Relaxed structures: InAl2NP2

Biaxial strain was applied to InAl2NP2 in the (001) plane. Positive strain is tensile. Indices refer to the conventional cell of the ordered crystal (Imm2). The atoms and the rest of the lattice relaxed, so that the only stress is the imposed one.

InAl2NP2 (Imm2), relaxed in LDA (VASP):
{"group": "Imm2", "cell": {"a": 3.737, "b": 11.011, "c": 5.202}, "sites": [["Al", "4d", 0, 0.3555, 0.9719], ["In", "2a", 0, 0, 0.0506], ["N", "2b", 0, 0.5, 0.7843], ["P", "4d", 0, 0.1724, 0.7356]]}

InAl2NP2 (Imm2), -1.5% biaxial strain in the (001) plane, relaxed in r2SCAN (VASP):
{"group": "Imm2", "cell": {"a": 3.713, "b": 10.895, "c": 5.343}, "sites": [["Al", "4d", 0, 0.3546, 0.9728], ["In", "2a", 0, 0, 0.0495], ["N", "2b", 0, 0.5, 0.7868], ["P", "4d", 0, 0.1727, 0.7341]]}

InAl2NP2 (Imm2), -1.5% biaxial strain in the (001) plane, relaxed in PBEsol (Quantum ESPRESSO):
{"group": "Imm2", "cell": {"a": 3.702, "b": 10.896, "c": 5.327}, "sites": [["Al", "4d", 0, 0.3549, 0.9726], ["In", "2a", 0, 0, 0.0503], ["N", "2b", 0, 0.5, 0.7836], ["P", "4d", 0, 0.1723, 0.7355]]}

InAl2NP2 (Imm2), -1.5% biaxial strain in the (001) plane, relaxed in LDA (VASP):
{"group": "Imm2", "cell": {"a": 3.681, "b": 10.846, "c": 5.293}, "sites": [["Al", "4d", 0, 0.3551, 0.0278], ["In", "2a", 0, 0, 0.9498], ["N", "2b", 0, 0.5, 0.2165], ["P", "4d", 0, 0.1722, 0.264]]}

InAl2NP2 (Imm2), +1.5% biaxial strain in the (001) plane, relaxed in r2SCAN (VASP):
{"group": "Imm2", "cell": {"a": 3.826, "b": 11.227, "c": 5.165}, "sites": [["Al", "4d", 0, 0.3555, 0.9721], ["In", "2a", 0, 0, 0.0505], ["N", "2b", 0, 0.5, 0.7886], ["P", "4d", 0, 0.1729, 0.7333]]}

InAl2NP2 (Imm2), +1.5% biaxial strain in the (001) plane, relaxed in PBEsol (Quantum ESPRESSO):
{"group": "Imm2", "cell": {"a": 3.814, "b": 11.228, "c": 5.141}, "sites": [["Al", "4d", 0, 0.3557, 0.9719], ["In", "2a", 0, 0, 0.0513], ["N", "2b", 0, 0.5, 0.7854], ["P", "4d", 0, 0.1727, 0.7347]]}

InAl2NP2 (Imm2), +1.5% biaxial strain in the (001) plane, relaxed in LDA (VASP):
{"group": "Imm2", "cell": {"a": 3.793, "b": 11.176, "c": 5.106}, "sites": [["Al", "4d", 0, 0.3559, 0.0285], ["In", "2a", 0, 0, 0.9488], ["N", "2b", 0, 0.5, 0.2147], ["P", "4d", 0, 0.1725, 0.2648]]}

InAl2NP2 (Imm2), +3% biaxial strain in the (001) plane, relaxed in r2SCAN (VASP):
{"group": "Imm2", "cell": {"a": 3.882, "b": 11.392, "c": 5.072}, "sites": [["Al", "4d", 0, 0.3559, 0.9717], ["In", "2a", 0, 0, 0.0512], ["N", "2b", 0, 0.5, 0.7898], ["P", "4d", 0, 0.1729, 0.7328]]}

InAl2NP2 (Imm2), +3% biaxial strain in the (001) plane, relaxed in PBEsol (Quantum ESPRESSO):
{"group": "Imm2", "cell": {"a": 3.871, "b": 11.394, "c": 5.042}, "sites": [["Al", "4d", 0, 0.3561, 0.9714], ["In", "2a", 0, 0, 0.0522], ["N", "2b", 0, 0.5, 0.7866], ["P", "4d", 0, 0.1728, 0.7342]]}

InAl2NP2 (Imm2), +3% biaxial strain in the (001) plane, relaxed in LDA (VASP):
{"group": "Imm2", "cell": {"a": 3.849, "b": 11.341, "c": 5.007}, "sites": [["Al", "4d", 0, 0.3563, 0.971], ["In", "2a", 0, 0, 0.0521], ["N", "2b", 0, 0.5, 0.7865], ["P", "4d", 0, 0.1726, 0.7347]]}

InAl2NP2 (Imm2), +3% biaxial strain in the (001) plane, other dimensions held, relaxed in r2SCAN (VASP):
{"group": "Imm2", "cell": {"a": 3.882, "b": 11.392, "c": 5.256}, "sites": [["Al", "4d", 0, 0.3559, 0.972], ["In", "2a", 0, 0, 0.0495], ["N", "2b", 0, 0.5, 0.7907], ["P", "4d", 0, 0.1728, 0.7329]]}

InAl2NP2 (Imm2), +3% biaxial strain in the (001) plane, other dimensions held, relaxed in PBEsol (Quantum ESPRESSO):
{"group": "Imm2", "cell": {"a": 3.871, "b": 11.394, "c": 5.236}, "sites": [["Al", "4d", 0, 0.356, 0.9718], ["In", "2a", 0, 0, 0.0504], ["N", "2b", 0, 0.5, 0.7875], ["P", "4d", 0, 0.1726, 0.7342]]}

InAl2NP2 (Imm2), +3% biaxial strain in the (001) plane, other dimensions held, relaxed in LDA (VASP):
{"group": "Imm2", "cell": {"a": 3.849, "b": 11.341, "c": 5.202}, "sites": [["Al", "4d", 0, 0.3562, 0.9714], ["In", "2a", 0, 0, 0.0503], ["N", "2b", 0, 0.5, 0.7873], ["P", "4d", 0, 0.1724, 0.7348]]}
